Relaxed structures: MgPt2

One point defect at a time was put into MgPt2: Pt-on-Mg antisite; Mg-on-Pt antisite (next to 4 Mg and 8 Pt); Pt vacancy (next to 6 Mg and 6 Pt). The perfect cell has 24 atoms. Its lattice was held, and the atoms relaxed.

A neutral Pt-on-Mg antisite in MgPt2 (I41/amd), 24-atom cell, relaxed in r2SCAN:
24
Lattice="-3.9109 3.9109 0 3.9109 3.9109 0 1.9554 1.9554 -12.0508" pbc="T T T"
Pt -0.017 5.866 -12.006
Pt 3.928 5.866 -12.006
Mg 1.955 1.955 -10.152
Mg 1.955 5.866 -10.123
Pt 0 3.911 -10.015
Pt 3.911 3.911 -10.018
Pt 0.005 5.873 -8.044
Pt 3.906 5.859 -8.044
Mg 1.966 3.906 -7.924
Mg 1.945 7.827 -7.924
Pt 0 3.911 -6.08
Pt 1.955 1.955 -5.969
Pt 3.911 3.911 -6.01
Pt 1.955 5.866 -5.966
Mg -1.886 3.911 -4.072
Mg 1.886 3.91 -4.072
Pt 0 1.899 -3.997
Pt 0 5.923 -3.997
Pt 0 3.911 -2.082
Pt 1.955 1.955 -2.025
Pt 1.955 5.866 -2.026
Mg 3.911 3.911 -1.913
Pt 0 1.995 -0.071
Pt 0 5.827 -0.071

A neutral Pt-on-Mg antisite in MgPt2 (I41/amd), 24-atom cell, relaxed in PBEsol:
24
Lattice="-3.8998 3.8998 0 3.8998 3.8998 0 1.9499 1.9499 -11.9668" pbc="T T T"
Pt -0.014 5.849 -11.932
Pt 3.914 5.85 -11.932
Mg 1.95 1.95 -10.073
Pt 0 3.9 -9.955
Pt 3.9 3.9 -9.958
Mg 1.95 5.85 -10.047
Pt 3.896 5.843 -7.982
Pt 0.004 5.856 -7.982
Mg 1.959 3.895 -7.875
Mg 1.94 7.804 -7.875
Pt 0 3.9 -6.028
Pt 3.9 3.9 -5.963
Pt 1.95 1.95 -5.934
Pt 1.95 5.85 -5.931
Pt 0 1.91 -3.972
Mg -1.892 3.9 -4.043
Mg 1.892 3.899 -4.043
Pt 0 5.889 -3.972
Pt 0 3.9 -2.056
Pt 1.95 1.95 -2.005
Pt 1.95 5.85 -2.006
Mg 3.9 3.9 -1.909
Pt 0 1.987 -0.065
Pt 0 5.812 -0.065

A neutral Mg-on-Pt antisite (next to 4 Mg and 8 Pt) in MgPt2 (I41/amd), 24-atom cell, relaxed in r2SCAN:
24
Lattice="-3.9109 3.9109 0 3.9109 3.9109 0 1.9554 1.9554 -12.0508" pbc="T T T"
Pt 0.003 5.865 -12.017
Pt 3.908 5.868 -12.017
Mg 1.955 1.955 -10.176
Mg 1.955 5.866 -10.166
Pt 3.911 3.911 -10.051
Pt 0 3.911 -10.016
Mg 2.046 3.909 -7.998
Pt 0 5.811 -8.036
Pt 3.911 5.922 -8.036
Mg 1.864 7.824 -7.998
Pt 3.911 3.911 -6.063
Pt 1.955 1.955 -5.992
Mg 0 3.911 -6.016
Pt 1.955 5.866 -5.993
Pt 0.002 2 -4.004
Mg -2.045 3.909 -4.048
Mg 2.045 3.913 -4.048
Pt -0.002 5.822 -4.004
Pt 1.955 1.955 -2.033
Pt 1.955 5.866 -2.033
Mg 0 3.911 -1.919
Mg 3.911 3.911 -1.849
Pt -0.005 1.963 -0.047
Pt 0.005 5.859 -0.047

A neutral Mg-on-Pt antisite (next to 4 Mg and 8 Pt) in MgPt2 (I41/amd), 24-atom cell, relaxed in PBEsol:
24
Lattice="-3.8998 3.8998 0 3.8998 3.8998 0 1.9499 1.9499 -11.9668" pbc="T T T"
Pt 0.002 5.848 -11.937
Pt 3.897 5.851 -11.937
Mg 1.95 1.95 -10.097
Mg 1.95 5.85 -10.089
Pt 0 3.9 -9.953
Pt 3.9 3.9 -9.989
Pt 0 5.806 -7.981
Pt 3.9 5.894 -7.981
Mg 2.029 3.898 -7.947
Mg 1.87 7.801 -7.947
Pt 1.95 1.95 -5.954
Mg 0 3.9 -5.975
Pt 3.9 3.9 -6.017
Pt 1.95 5.85 -5.955
Pt 0.001 1.983 -3.978
Mg -2.029 3.898 -4.015
Mg 2.029 3.901 -4.015
Pt -0.001 5.817 -3.978
Pt 1.95 1.95 -2.009
Pt 1.95 5.85 -2.01
Mg 0 3.9 -1.907
Mg 3.9 3.9 -1.848
Pt -0.005 1.956 -0.041
Pt 0.005 5.844 -0.041

A neutral Pt vacancy (next to 6 Mg and 6 Pt) in MgPt2 (I41/amd), 24-atom cell, relaxed in r2SCAN:
23
Lattice="-3.9109 3.9109 0 3.9109 3.9109 0 1.9554 1.9554 -12.0508" pbc="T T T"
Pt 0.002 5.875 -12.024
Pt 3.909 5.858 -12.024
Mg 1.955 1.955 -10.141
Pt 3.911 3.911 -10.05
Mg 1.955 5.866 -10.136
Pt 0 3.911 -10.006
Pt -0.012 5.88 -8.061
Pt 3.923 5.853 -8.061
Mg 1.942 3.902 -7.938
Mg 1.969 7.831 -7.938
Pt 0 3.911 -6.056
Pt 3.911 3.911 -6.071
Pt 1.955 5.866 -6.052
Pt 1.955 1.955 -5.956
Mg -1.957 3.937 -4.139
Mg 1.957 3.884 -4.139
Pt -0.054 1.952 -3.976
Pt 0.054 5.87 -3.976
Pt 1.955 5.866 -2.016
Mg 0 3.911 -1.886
Mg 3.911 3.911 -1.882
Pt 0.034 1.958 -0.03
Pt -0.034 5.864 -0.03

A neutral Pt vacancy (next to 6 Mg and 6 Pt) in MgPt2 (I41/amd), 24-atom cell, relaxed in PBEsol:
23
Lattice="-3.8998 3.8998 0 3.8998 3.8998 0 1.9499 1.9499 -11.9668" pbc="T T T"
Pt 3.898 5.843 -11.942
Pt 0.002 5.857 -11.942
Mg 1.95 1.95 -10.064
Mg 1.95 5.85 -10.057
Pt 3.9 3.9 -9.985
Pt 0 3.9 -9.946
Pt 3.91 5.838 -7.996
Pt -0.01 5.861 -7.996
Mg 1.939 3.892 -7.889
Mg 1.961 7.807 -7.889
Pt 0 3.9 -6.009
Pt 3.9 3.9 -6.02
Pt 1.95 5.85 -6.008
Pt 1.95 1.95 -5.926
Mg -1.951 3.938 -4.096
Mg 1.951 3.861 -4.096
Pt -0.064 1.947 -3.963
Pt 0.064 5.852 -3.963
Pt 1.95 5.85 -1.997
Mg 0 3.9 -1.88
Mg 3.9 3.9 -1.876
Pt 0.034 1.952 -0.026
Pt -0.034 5.847 -0.026
